Relaxed structures: InGa3N4

One point defect at a time was put into InGa3N4: Ga-on-In antisite; N interstitial; Ga interstitial. The perfect cell has 48 atoms. Its lattice was held, and the atoms relaxed.

A neutral Ga-on-In antisite in InGa3N4 (P63mc), 48-atom cell, relaxed in r2SCAN:
{"group": "R3", "cell": {"a": 11.34, "c": 15.943}, "sites": [["Ga", "3a", 0, 0, 0.6662], ["Ga", "9b", 0.0001, 0.4953, 0.6665], ["Ga", "9b", 0.0002, 0.1676, 0.5013], ["Ga", "9b", 0.0003, 0.1714, 0.1664], ["Ga", "9b", 0.0033, 0.499, 0.3326], ["Ga", "9b", 0.1644, 0.4973, 0.4976], ["Ga", "9b", 0.1656, 0.3367, 0.3339], ["In", "3a", 0, 0, 0.3314], ["In", "3a", 0, 0, 0.9998], ["In", "9b", 0.0006, 0.6667, 0.833], ["N", "3a", 0, 0, 0.136], ["N", "3a", 0, 0, 0.4669], ["N", "3a", 0, 0, 0.7925], ["N", "9b", 0.001, 0.6674, 0.969], ["N", "9b", 0.0013, 0.4908, 0.123], ["N", "9b", 0.0023, 0.1798, 0.2887], ["N", "9b", 0.1566, 0.3334, 0.7883], ["N", "9b", 0.1568, 0.3347, 0.1225], ["N", "9b", 0.1571, 0.4885, 0.6208], ["N", "9b", 0.1641, 0.0002, 0.6255]]}

A neutral Ga-on-In antisite in InGa3N4 (P63mc), 48-atom cell, relaxed in PBEsol:
{"group": "R3", "cell": {"a": 11.327, "c": 15.952}, "sites": [["Ga", "3a", 0, 0, 0.3329], ["Ga", "9b", 0.0001, 0.4955, 0.3331], ["Ga", "9b", 0.0001, 0.1676, 0.168], ["Ga", "9b", 0.0003, 0.1711, 0.8331], ["Ga", "9b", 0.0032, 0.499, 0.9993], ["Ga", "9b", 0.1646, 0.4976, 0.1643], ["Ga", "9b", 0.1656, 0.3367, 0.0006], ["In", "3a", 0, 0, 0.6666], ["In", "3a", 0, 0, 0.9984], ["In", "9b", 0.0006, 0.6667, 0.4998], ["N", "3a", 0, 0, 0.1335], ["N", "3a", 0, 0, 0.459], ["N", "3a", 0, 0, 0.8024], ["N", "9b", 0.001, 0.6673, 0.6355], ["N", "9b", 0.0013, 0.4909, 0.7897], ["N", "9b", 0.0022, 0.1795, 0.9554], ["N", "9b", 0.1568, 0.3334, 0.4549], ["N", "9b", 0.1569, 0.3347, 0.7892], ["N", "9b", 0.1573, 0.4887, 0.2875], ["N", "9b", 0.1641, 0.0002, 0.2921]]}

A neutral N interstitial in InGa3N4 (P63mc), 48-atom cell, spin-polarized, relaxed in r2SCAN:
49
Lattice="-3.2736 5.67 5.3142 -3.2736 -5.67 5.3142 6.5472 0 5.3142" pbc="T T T"
Ga -1.476 0.752 2.744
Ga 1.57 0.858 2.661
N -0.034 -1.82 4.605
N 1.493 0.829 4.606
N -1.52 0.844 4.672
Ga -1.629 -0.969 5.345
Ga 1.577 -0.981 5.302
Ga 4.922 -0.939 5.334
Ga -1.681 4.729 5.337
In -0.034 -3.801 5.351
Ga 0.001 1.815 5.367
N 1.443 -1.049 7.236
N 2.873 2.464 7.178
N -3.299 -3.928 7.28
N 5.048 -1.002 7.272
N -1.615 -0.926 7.283
N -0.053 1.708 7.3
N -1.717 4.726 7.28
N -3.277 1.871 7.427
N -0.078 -3.798 7.52
N 3.262 1.233 7.637
Ga 1.627 -4.674 7.993
In -3.334 -1.93 8.007
Ga -0.097 -1.89 7.964
In 3.249 -1.878 7.973
Ga 1.427 0.706 8.009
Ga -1.669 0.892 7.974
Ga -3.244 3.742 7.972
In 0.061 3.725 7.96
N -0.029 -1.721 9.896
N -5.036 0.88 9.935
N -1.584 0.892 9.924
N 1.485 0.872 9.938
N 3.263 3.908 9.909
N 1.698 -4.781 9.953
N 3.239 -1.905 10.144
N -0.008 3.763 10.133
N -3.288 -1.923 10.17
In -0.07 -3.751 10.459
Ga 3.241 -3.831 10.643
Ga -1.631 -0.913 10.645
Ga -0.039 1.843 10.644
In 3.256 1.873 10.552
Ga 1.583 -0.931 10.65
N -1.608 -0.751 12.58
N 1.583 -0.797 12.584
N -0.023 1.79 12.596
Ga -0.012 -1.559 13.295
Ga 1.61 0.988 13.292

A neutral N interstitial in InGa3N4 (P63mc), 48-atom cell, spin-polarized, relaxed in PBEsol:
49
Lattice="-3.2698 5.6635 5.3172 -3.2698 -5.6635 5.3172 6.5396 0 5.3172" pbc="T T T"
Ga 1.562 0.856 2.657
Ga -1.485 0.754 2.76
N -0.034 -1.82 4.606
N 1.491 0.825 4.603
N -1.512 0.841 4.689
Ga 1.578 -0.982 5.303
Ga 4.912 -0.939 5.336
Ga -1.68 4.72 5.336
In -0.037 -3.798 5.354
Ga -1.628 -0.971 5.351
Ga 0.009 1.815 5.377
N 2.92 2.463 7.148
N 1.448 -1.054 7.236
N -3.304 -3.923 7.284
N 5.034 -0.996 7.276
N -1.616 -0.924 7.288
N -0.038 1.71 7.31
N -1.715 4.717 7.28
N -3.271 1.873 7.423
N -0.081 -3.796 7.518
N 3.242 1.262 7.694
Ga 1.622 -4.67 7.996
In -3.329 -1.929 8.015
Ga -0.098 -1.89 7.962
In 3.245 -1.881 7.983
Ga 1.424 0.691 8.029
Ga -1.665 0.895 7.977
Ga -3.243 3.739 7.975
In 0.059 3.723 7.969
N -0.027 -1.71 9.891
N -5.033 0.879 9.94
N -1.587 0.892 9.928
N 3.255 3.9 9.909
N 1.691 -4.778 9.956
N 1.478 0.867 9.957
N 3.236 -1.905 10.148
N -0.009 3.756 10.135
N -3.285 -1.923 10.172
In -0.075 -3.739 10.442
Ga -1.632 -0.914 10.648
In 3.252 1.868 10.55
Ga 3.232 -3.827 10.651
Ga 1.583 -0.934 10.663
Ga -0.043 1.841 10.654
N -1.608 -0.755 12.583
N 1.59 -0.792 12.595
N -0.024 1.787 12.604
Ga -0.007 -1.555 13.299
Ga 1.614 0.992 13.299

A neutral Ga interstitial in InGa3N4 (P63mc), 48-atom cell, spin-polarized, relaxed in r2SCAN:
49
Lattice="-3.2736 5.67 5.3142 -3.2736 -5.67 5.3142 6.5472 0 5.3142" pbc="T T T"
Ga -1.353 0.88 2.616
Ga 0.004 -1.868 2.654
Ga 1.692 0.793 2.703
N -0.059 -1.796 4.6
N -1.596 0.86 4.557
N 1.522 0.848 4.665
Ga -3.267 -3.848 5.343
Ga 1.554 -0.976 5.321
Ga -1.665 -0.946 5.316
Ga -0.06 1.805 5.323
In -0.048 -3.784 5.361
Ga -1.654 4.723 5.36
N 4.253 2.399 7.079
N 1.35 -1.128 7.24
N -0.279 1.686 7.245
N -3.035 -3.959 7.272
N -1.655 -0.932 7.267
N 5.009 -0.904 7.254
N -1.677 4.682 7.307
N -3.367 1.94 7.427
N -0.006 -3.873 7.522
Ga 2.665 1.832 7.721
In -3.387 -1.977 7.958
Ga -0.182 -1.996 7.957
In 3.213 -1.795 7.998
Ga -1.841 0.884 7.973
In 0.092 3.66 7.98
Ga 0.965 0.508 8.12
N 1.787 -4.845 9.886
N -0.064 -1.776 9.885
N -5.014 0.869 9.938
N -1.619 0.882 9.916
N 3.288 3.891 9.948
N 1.377 0.797 10.017
N -3.301 -1.944 10.14
N 3.213 -1.915 10.16
N -0.028 3.763 10.15
In 0.061 -3.805 10.442
Ga -1.653 -0.942 10.604
In 3.184 1.849 10.592
Ga 1.653 4.711 10.628
Ga 1.542 -0.995 10.714
Ga -0.092 1.854 10.684
N -1.548 -0.829 12.538
N 1.607 -0.687 12.619
N -0.041 1.865 12.615
Ga 0.078 -1.54 13.325
Ga -1.586 0.948 13.273
Ga 1.566 1.059 13.318

A neutral Ga interstitial in InGa3N4 (P63mc), 48-atom cell, spin-polarized, relaxed in PBEsol:
49
Lattice="-3.2698 5.6635 5.3172 -3.2698 -5.6635 5.3172 6.5396 0 5.3172" pbc="T T T"
Ga -1.322 0.879 2.634
Ga -0.001 -1.866 2.659
Ga 1.688 0.802 2.699
N -0.053 -1.794 4.605
N -1.578 0.866 4.568
N 1.524 0.861 4.666
Ga -3.265 -3.831 5.339
Ga 1.552 -0.961 5.329
Ga -1.658 -0.942 5.317
Ga -0.049 1.819 5.337
Ga -1.671 4.712 5.343
In -0.052 -3.783 5.36
N 4.221 2.427 7.08
N -3.034 -3.928 7.272
N 1.354 -1.088 7.251
N -1.637 -0.918 7.267
N 5.006 -0.9 7.251
N -0.285 1.717 7.261
N -1.695 4.69 7.293
N -3.371 1.94 7.429
N 0.006 -3.88 7.521
Ga 2.741 1.606 7.694
Ga -0.167 -1.996 7.946
In -3.358 -1.953 7.974
In 3.208 -1.783 8.009
Ga -1.852 0.891 7.983
In 0.053 3.68 7.995
Ga 0.882 0.518 8.185
N 1.783 -4.837 9.896
N -0.054 -1.75 9.876
N -5.015 0.867 9.941
N -1.616 0.877 9.929
N 3.263 3.862 9.917
N 1.366 0.818 10.046
N -3.3 -1.933 10.147
N 3.214 -1.905 10.164
N -0.036 3.767 10.157
In 0.064 -3.772 10.416
Ga -1.652 -0.947 10.618
In 3.186 1.841 10.6
Ga 1.648 4.704 10.628
Ga 1.554 -0.984 10.72
Ga -0.105 1.869 10.707
N -1.535 -0.892 12.561
N 1.62 -0.688 12.625
N -0.054 1.866 12.632
Ga 0.104 -1.593 13.304
Ga -1.577 0.912 13.285
Ga 1.556 1.06 13.326
